Relaxed structures: HfZrSe2Te2

In HfZrSe2Te2, every Hf atom was replaced by Ti, Nb or Sn. Each began in the structure of HfZrSe2Te2, and the atoms and the lattice relaxed within its symmetry.

HfZrSe2Te2 (C2/m), relaxed in rVV10 (our DFT code):
{"group": "C2/m", "cell": {"a": 14.642, "b": 3.902, "c": 6.755, "beta": 115.24}, "sites": [["Hf", "2a", 0, 0, 0], ["Se", "4i", 0.116, 0, 0.7776], ["Te", "4i", 0.14, 0.5, 0.2923], ["Zr", "2d", 0, 0.5, 0.5]]}

HfZrSe2Te2 (C2/m), relaxed in HSE06+D3(BJ) (our DFT code):
{"group": "C2/m", "cell": {"a": 14.061, "b": 3.799, "c": 6.561, "beta": 116.14}, "sites": [["Hf", "2a", 0, 0, 0], ["Se", "4i", 0.1212, 0, 0.784], ["Te", "4i", 0.1444, 0.5, 0.2995], ["Zr", "2d", 0, 0.5, 0.5]]}

HfZrSe2Te2 (C2/m), relaxed in optB88-vdW (CP2K):
{"group": "C2/m", "cell": {"a": 14.768, "b": 3.891, "c": 6.726, "beta": 114.4}, "sites": [["Hf", "2a", 0, 0, 0], ["Se", "4i", 0.114, 0, 0.7743], ["Te", "4i", 0.1369, 0.5, 0.2865], ["Zr", "2d", 0, 0.5, 0.5]]}

TiZrSe2Te2 (C2/m), relaxed in r2SCAN+D3(BJ) (our DFT code):
{"group": "C2/m", "cell": {"a": 14.388, "b": 3.761, "c": 6.543, "beta": 116.13}, "sites": [["Se", "4i", 0.1165, 0, 0.7923], ["Te", "4i", 0.1376, 0.5, 0.2873], ["Ti", "2a", 0, 0, 0], ["Zr", "2d", 0, 0.5, 0.5]]}

TiZrSe2Te2 (C2/m), relaxed in HSE06+D3(BJ) (our DFT code):
{"group": "C2/m", "cell": {"a": 13.838, "b": 3.682, "c": 6.397, "beta": 117.02}, "sites": [["Se", "4i", 0.1239, 0, 0.8015], ["Te", "4i", 0.1437, 0.5, 0.294], ["Ti", "2a", 0, 0, 0], ["Zr", "2d", 0, 0.5, 0.5]]}

TiZrSe2Te2 (C2/m), relaxed in optB88-vdW (CP2K):
{"group": "C2/m", "cell": {"a": 14.592, "b": 3.791, "c": 6.586, "beta": 115.21}, "sites": [["Se", "4i", 0.1164, 0, 0.7882], ["Te", "4i", 0.1361, 0.5, 0.2823], ["Ti", "2a", 0, 0, 0], ["Zr", "2d", 0, 0.5, 0.5]]}

NbZrSe2Te2 (C2/m), relaxed in r2SCAN+D3(BJ) (our DFT code):
{"group": "C2/m", "cell": {"a": 14.549, "b": 3.707, "c": 6.449, "beta": 115.21}, "sites": [["Nb", "2a", 0, 0, 0], ["Se", "4i", 0.1196, 0, 0.789], ["Te", "4i", 0.1404, 0.5, 0.2931], ["Zr", "2d", 0, 0.5, 0.5]]}

NbZrSe2Te2 (C2/m), relaxed in HSE06+D3(BJ) (our DFT code):
{"group": "C2/m", "cell": {"a": 13.953, "b": 3.609, "c": 6.272, "beta": 115.71}, "sites": [["Nb", "2a", 0, 0, 0], ["Se", "4i", 0.128, 0, 0.7973], ["Te", "4i", 0.1473, 0.5, 0.3001], ["Zr", "2d", 0, 0.5, 0.5]]}

NbZrSe2Te2 (C2/m), relaxed in optB88-vdW (CP2K):
{"group": "C2/m", "cell": {"a": 14.792, "b": 3.754, "c": 6.509, "beta": 114.23}, "sites": [["Nb", "2a", 0, 0, 0], ["Se", "4i", 0.1186, 0, 0.7832], ["Te", "4i", 0.1389, 0.5, 0.2878], ["Zr", "2d", 0, 0.5, 0.5]]}

SnZrSe2Te2 (C2/m), relaxed in r2SCAN+D3(BJ) (our DFT code) (doubtful: it relaxed to a cell whose proportions differ from the given one's by over 8%):
{"group": "C2/m", "cell": {"a": 14.767, "b": 3.863, "c": 7.037, "beta": 117.53}, "sites": [["Se", "4i", 0.114, 0, 0.7726], ["Sn", "2a", 0, 0, 0], ["Te", "4i", 0.1391, 0.5, 0.3033], ["Zr", "2d", 0, 0.5, 0.5]]}

SnZrSe2Te2 (C2/m), relaxed in HSE06+D3(BJ) (our DFT code):
{"group": "C2/m", "cell": {"a": 13.764, "b": 3.847, "c": 6.948, "beta": 118.47}, "sites": [["Se", "4i", 0.1231, 0, 0.4584], ["Sn", "2a", 0, 0, 0], ["Te", "4i", 0.1508, 0.5, 0.9776], ["Zr", "2d", 0, 0.5, 0.5]]}

SnZrSe2Te2 (C2/m), relaxed in optB88-vdW (CP2K):
{"group": "C2/m", "cell": {"a": 14.466, "b": 3.972, "c": 7.296, "beta": 119.52}, "sites": [["Se", "4i", 0.1186, 0, 0.4608], ["Sn", "2a", 0, 0, 0], ["Te", "4i", 0.1483, 0.5, 0.9651], ["Zr", "2d", 0, 0.5, 0.5]]}

TiZrSe2Te2 (C2/m), held on the lattice of HfZrSe2Te2, relaxed in rVV10 (our DFT code):
{"group": "C2/m", "cell": {"a": 14.639, "b": 3.901, "c": 6.755, "beta": 115.27}, "sites": [["Se", "4i", 0.1128, 0, 0.7835], ["Te", "4i", 0.135, 0.5, 0.2792], ["Ti", "2a", 0, 0, 0], ["Zr", "2d", 0, 0.5, 0.5]]}

TiZrSe2Te2 (C2/m), held on the lattice of HfZrSe2Te2, relaxed in r2SCAN+D3(BJ) (our DFT code):
{"group": "C2/m", "cell": {"a": 14.629, "b": 3.872, "c": 6.695, "beta": 115.33}, "sites": [["Se", "4i", 0.1103, 0, 0.7824], ["Te", "4i", 0.1323, 0.5, 0.2776], ["Ti", "2a", 0, 0, 0], ["Zr", "2d", 0, 0.5, 0.5]]}

TiZrSe2Te2 (C2/m), held on the lattice of HfZrSe2Te2, relaxed in HSE06+D3(BJ) (our DFT code):
{"group": "C2/m", "cell": {"a": 14.074, "b": 3.799, "c": 6.562, "beta": 116.16}, "sites": [["Se", "4i", 0.1171, 0, 0.7909], ["Te", "4i", 0.1386, 0.5, 0.2844], ["Ti", "2a", 0, 0, 0], ["Zr", "2d", 0, 0.5, 0.5]]}

TiZrSe2Te2 (C2/m), held on the lattice of HfZrSe2Te2, relaxed in optB88-vdW (CP2K):
{"group": "C2/m", "cell": {"a": 14.769, "b": 3.891, "c": 6.726, "beta": 114.4}, "sites": [["Se", "4i", 0.1113, 0, 0.7791], ["Te", "4i", 0.1318, 0.5, 0.2735], ["Ti", "2a", 0, 0, 0], ["Zr", "2d", 0, 0.5, 0.5]]}
